Relaxed structures: MoCo3Al2

Films of MoCo3Al2 with (101) faces were cut to different thicknesses. Each has the bulk's composition, and bare surfaces. Indices refer to the conventional cell of the ordered crystal (P4/mmm). On the cubic axes of the simpler crystal in which Al and Mo aren't told apart, (101) is of the type {310}. The in-plane lattice was held at the bulk's, and all atoms relaxed.

The (101) surface of MoCo3Al2 (P4/mmm), 5.2 Å film, relaxed in r2SCAN:
12
Lattice="9.7652 0 0 0 2.7364 0 0 0 17.424" pbc="T T F"
Al 5.878 0 6.493
Co 1.21 1.368 6.747
Co 4.172 1.368 7.362
Mo 9.068 0 7.547
Co 6.938 1.368 8.161
Al 2.4 0 8.274
Al 5.067 0 9.15
Co 0.529 1.368 9.263
Mo 8.164 0 9.877
Co 3.295 1.368 10.062
Co 6.257 1.368 10.677
Al 1.589 0 10.931

The (101) surface of MoCo3Al2 (P4/mmm), 5.2 Å film, relaxed in PBEsol:
12
Lattice="9.7521 0 0 0 2.7311 0 0 0 17.424" pbc="T T F"
Al 5.907 0 6.511
Co 1.172 1.366 6.715
Co 4.204 1.366 7.381
Mo 9.046 0 7.54
Al 2.396 0 8.227
Co 6.942 1.366 8.192
Al 5.062 0 9.197
Co 0.515 1.366 9.232
Mo 8.163 0 9.884
Co 3.253 1.366 10.043
Co 6.285 1.366 10.709
Al 1.55 0 10.913

The (101) surface of MoCo3Al2 (P4/mmm), 7.9 Å film, relaxed in r2SCAN:
18
Lattice="9.7652 0 0 0 2.7364 0 0 0 20.0459" pbc="T T F"
Al 5.936 0 6.49
Co 1.102 1.368 6.705
Co 4.199 1.368 7.327
Mo 9.069 0 7.593
Al 2.41 0 8.184
Co 6.957 1.368 8.18
Al 5.107 0 9.071
Co 0.605 1.368 9.226
Mo 8.233 0 10.023
Co 3.351 1.368 10.023
Co 6.096 1.368 10.82
Al 1.594 0 10.975
Al 4.291 0 11.862
Co 9.509 1.368 11.865
Mo 7.397 0 12.453
Co 2.502 1.368 12.719
Co 5.599 1.368 13.341
Al 0.765 0 13.556

The (101) surface of MoCo3Al2 (P4/mmm), 7.9 Å film, relaxed in PBEsol:
18
Lattice="9.7521 0 0 0 2.7311 0 0 0 20.0459" pbc="T T F"
Al 5.949 0 6.492
Co 1.093 1.366 6.701
Co 4.198 1.366 7.313
Mo 9.067 0 7.601
Al 2.403 0 8.181
Co 6.968 1.366 8.19
Al 5.099 0 9.067
Co 0.589 1.366 9.236
Mo 8.222 0 10.023
Co 3.346 1.366 10.023
Co 6.103 1.366 10.809
Al 1.593 0 10.979
Al 4.289 0 11.865
Co 9.477 1.366 11.856
Mo 7.377 0 12.445
Co 2.494 1.366 12.733
Co 5.599 1.366 13.345
Al 0.743 0 13.554

The (101) surface of MoCo3Al2 (P4/mmm), 10.5 Å film, relaxed in r2SCAN:
24
Lattice="9.7652 0 0 0 2.7364 0 0 0 22.6678" pbc="T T F"
Al 5.952 0 6.498
Co 1.068 1.368 6.698
Co 4.214 1.368 7.332
Mo 9.04 0 7.613
Al 2.399 0 8.137
Co 6.955 1.368 8.205
Al 5.124 0 9.075
Co 0.602 1.368 9.22
Mo 8.232 0 10.047
Co 3.329 1.368 9.975
Co 6.125 1.368 10.821
Al 1.6 0 10.95
Al 4.335 0 11.718
Co 9.576 1.368 11.847
Mo 7.468 0 12.62
Co 2.607 1.368 12.693
Co 5.333 1.368 13.447
Al 0.812 0 13.593
Al 3.536 0 14.531
Co 8.745 1.368 14.463
Mo 6.66 0 15.055
Co 1.721 1.368 15.335
Co 4.867 1.368 15.969
Al 9.748 0 16.17

The (101) surface of MoCo3Al2 (P4/mmm), 10.5 Å film, relaxed in PBEsol:
24
Lattice="9.7521 0 0 0 2.7311 0 0 0 22.6678" pbc="T T F"
Al 5.976 0 6.506
Co 1.041 1.366 6.678
Co 4.226 1.366 7.329
Mo 9.045 0 7.616
Al 2.391 0 8.116
Co 6.975 1.366 8.223
Al 5.124 0 9.078
Co 0.583 1.366 9.228
Co 3.319 1.366 9.964
Mo 8.219 0 10.068
Co 6.131 1.366 10.826
Al 1.601 0 10.953
Al 4.326 0 11.714
Co 9.548 1.366 11.841
Mo 7.46 0 12.6
Co 2.609 1.366 12.704
Co 5.344 1.366 13.44
Al 0.804 0 13.59
Co 8.705 1.366 14.445
Al 3.536 0 14.552
Mo 6.635 0 15.052
Co 1.702 1.366 15.339
Co 4.887 1.366 15.99
Al 9.703 0 16.162

The (101) surface of MoCo3Al2 (P4/mmm), 13.1 Å film, relaxed in r2SCAN:
30
Lattice="9.7652 0 0 0 2.7364 0 0 0 25.2897" pbc="T T F"
Al 5.955 0 6.5
Co 1.06 1.368 6.696
Co 4.217 1.368 7.337
Mo 9.032 0 7.605
Al 2.402 0 8.132
Co 6.954 1.368 8.212
Al 5.127 0 9.08
Co 0.592 1.368 9.207
Co 3.332 1.368 9.974
Mo 8.23 0 10.058
Co 6.14 1.368 10.834
Al 1.585 0 10.921
Al 4.352 0 11.713
Co 9.564 1.368 11.846
Mo 7.467 0 12.645
Co 2.585 1.368 12.645
Co 5.37 1.368 13.444
Al 0.818 0 13.577
Al 3.584 0 14.369
Co 8.795 1.368 14.455
Mo 6.704 0 15.232
Co 1.837 1.368 15.316
Co 4.578 1.368 16.083
Al 0.042 0 16.21
Co 7.98 1.368 17.078
Al 2.768 0 17.158
Mo 5.902 0 17.685
Co 0.953 1.368 17.953
Co 4.109 1.368 18.594
Al 8.979 0 18.789

The (101) surface of MoCo3Al2 (P4/mmm), 13.1 Å film, relaxed in PBEsol:
30
Lattice="9.7521 0 0 0 2.7311 0 0 0 25.2897" pbc="T T F"
Al 5.973 0 6.516
Co 1.037 1.366 6.685
Co 4.223 1.366 7.337
Mo 9.024 0 7.614
Al 2.392 0 8.118
Co 6.964 1.366 8.237
Al 5.123 0 9.09
Co 0.575 1.366 9.215
Co 3.318 1.366 9.968
Mo 8.228 0 10.064
Co 6.153 1.366 10.843
Al 1.577 0 10.924
Al 4.349 0 11.709
Co 9.534 1.366 11.849
Mo 7.457 0 12.645
Co 2.581 1.366 12.645
Co 5.381 1.366 13.441
Al 0.814 0 13.58
Al 3.585 0 14.366
Co 8.761 1.366 14.447
Mo 6.686 0 15.225
Co 1.844 1.366 15.322
Co 4.588 1.366 16.075
Al 0.04 0 16.2
Co 7.951 1.366 17.053
Al 2.77 0 17.172
Mo 5.891 0 17.676
Co 0.939 1.366 17.953
Co 4.126 1.366 18.604
Al 8.942 0 18.774
